Relaxed structures: BaSn2

In BaSn2, every Sn atom was replaced by Si or Ga. Each began in the structure of BaSn2, and the atoms and the lattice relaxed within its symmetry.

BaSn2 (P-3m1), relaxed in PBEsol (VASP):
{"group": "P-3m1", "cell": {"a": 4.691, "c": 5.449}, "sites": [["Ba", "1b", 0, 0, 0.5], ["Sn", "2d", "1/3", "2/3", 0.1039]]}
